Relaxed structures: Hf3TiO8

Hydrostatic pressure was applied to Hf3TiO8. The atoms and the lattice relaxed at each pressure.

Hf3TiO8 (I-42m), relaxed in PBEsol (Quantum ESPRESSO):
{"group": "I-42m", "cell": {"a": 4.999, "c": 10.325}, "sites": [["Hf", "2b", 0, 0, 0.5], ["Hf", "4d", 0, 0.5, 0.25], ["O", "8i", 0.2088, 0.2088, 0.6553], ["O", "8i", 0.2236, 0.2236, 0.9064], ["Ti", "2a", 0, 0, 0]]}

Hf3TiO8 (I-42m), at 4 GPa, relaxed in PBEsol (Quantum ESPRESSO):
{"group": "I-42m", "cell": {"a": 4.973, "c": 10.241}, "sites": [["Hf", "2b", 0, 0, 0.5], ["Hf", "4d", 0, 0.5, 0.25], ["O", "8i", 0.2105, 0.2105, 0.6538], ["O", "8i", 0.2237, 0.2237, 0.905], ["Ti", "2a", 0, 0, 0]]}

Hf3TiO8 (I-42m), at 8 GPa, relaxed in PBEsol (Quantum ESPRESSO):
{"group": "I-42m", "cell": {"a": 4.949, "c": 10.163}, "sites": [["Hf", "2b", 0, 0, 0.5], ["Hf", "4d", 0, 0.5, 0.25], ["O", "8i", 0.2123, 0.2123, 0.6523], ["O", "8i", 0.2238, 0.2238, 0.9037], ["Ti", "2a", 0, 0, 0]]}

Hf3TiO8 (I-42m), at 12 GPa, relaxed in PBEsol (Quantum ESPRESSO):
{"group": "I-42m", "cell": {"a": 4.926, "c": 10.094}, "sites": [["Hf", "2b", 0, 0, 0.5], ["Hf", "4d", 0, 0.5, 0.25], ["O", "8i", 0.214, 0.214, 0.651], ["O", "8i", 0.224, 0.224, 0.9025], ["Ti", "2a", 0, 0, 0]]}

Hf3TiO8 (I-42m), at 16 GPa, relaxed in PBEsol (Quantum ESPRESSO):
{"group": "I-42m", "cell": {"a": 4.904, "c": 10.03}, "sites": [["Hf", "2b", 0, 0, 0.5], ["Hf", "4d", 0, 0.5, 0.25], ["O", "8i", 0.2158, 0.2158, 0.6497], ["O", "8i", 0.2243, 0.2243, 0.9014], ["Ti", "2a", 0, 0, 0]]}
